Computed properties of TaCoTe5 (Cmcm)

The starting structure is a calculated one, made by putting other elements into a structure from the Materials Project or the Crystallography Open Database and relaxing it with the learned potential PET-OMat.

Method
r2SCAN+rVV10: meta-GGA DFT (our DFT code), gave the structure
HSE06: hybrid DFT (our DFT code), at the r2SCAN+rVV10 geometry
rVV10: plane-wave DFT (our DFT code), relaxed for itself

Computing times, on virtual CPUs of a shared AMD EPYC server
Method | k-points | One run
r2SCAN+rVV10 (our DFT code) | 9×9×2 | 86 s on 2 CPUs
r2SCAN+rVV10 (VASP) | 9×9×2 | not given
rVV10 (our DFT code) | 9×9×2 | 55 s on 2 CPUs
r2SCAN (our DFT code) | 9×9×2 | 54 s on 2 CPUs
MS-B86bl (VASP) | 9×9×2 | not given
HSE06 (our DFT code) | 9×9×2 | 54 s on 16 CPUs
PBEsol+DMFT (w2dynamics) | 10×10×2 | not given
One run is the wall time to compute the 14-atom cell from scratch, at fixed geometry with those k-points, plus any analysis of its bands, orbitals and charges, which differs between methods. DMFT's k-points and times are for primitive cells, which can have fewer atoms, and one run covers its bands and all the iterations of its loop.

The properties listed below are for a state with no moment on Co. HSE06 tends to make a metal's bands too wide and its moments too large, so a GGA is often nearer to measurement. The density of states is a broadened average over interpolated bands, and can be 20% or more from the value at the Fermi level itself. The k-mesh alone can make changes of about 3% in the density of states, so its trend here is hardly resolved.

Structure
The crystal is orthorhombic (Cmcm). Its primitive cell in POSCAR format:
TaCoTe5
1.0
-3.6354 0 0
-1.8177 6.5646 0
0 0 -15.2746
Co Te Ta
2 10 2
Direct
0 0 0
0 0 0.5
0.1778 0.6444 0.75
0.8222 0.3556 0.25
0.9043 0.1913 0.8576
0.0957 0.8087 0.1424
0.0957 0.8087 0.3576
0.9043 0.1913 0.6424
0.608 0.784 0.9289
0.392 0.216 0.0711
0.392 0.216 0.4289
0.608 0.784 0.5711
0.517 0.9661 0.75
0.483 0.0339 0.25

Properties
Formation energy (eV/atom): r2SCAN+rVV10 gives −0.255, rVV10 gives −0.166
Volume per atom (Å³): r2SCAN+rVV10 gives 26.04, rVV10 gives 27.16
Bulk modulus (GPa): rVV10 gives 40
Density of states within 0.4 eV of E_F (states/eV per atom): r2SCAN+rVV10 gives 0.48, HSE06 gives 0.33, rVV10 gives 0.64
Shear modulus (GPa): rVV10 gives 18

It has no band gap in r2SCAN+rVV10, and the states at the Fermi level are mainly Te p and Co d. It has none in HSE06 either. Dynamical mean-field theory (PBEsol+DMFT in w2dynamics; U = 7.3 eV and J = 0.88 eV on Co d; a static U of 2 eV on Te p) describes the paramagnet at 600 K. Such results depend on U and J, and some true Mott insulators stay metals. The paramagnet is a Fermi liquid. It has a mass enhancement of 1.1 and no large unscreened d moment.

Stability
At 0 K, rVV10 finds no imaginary vibration at the zone centre.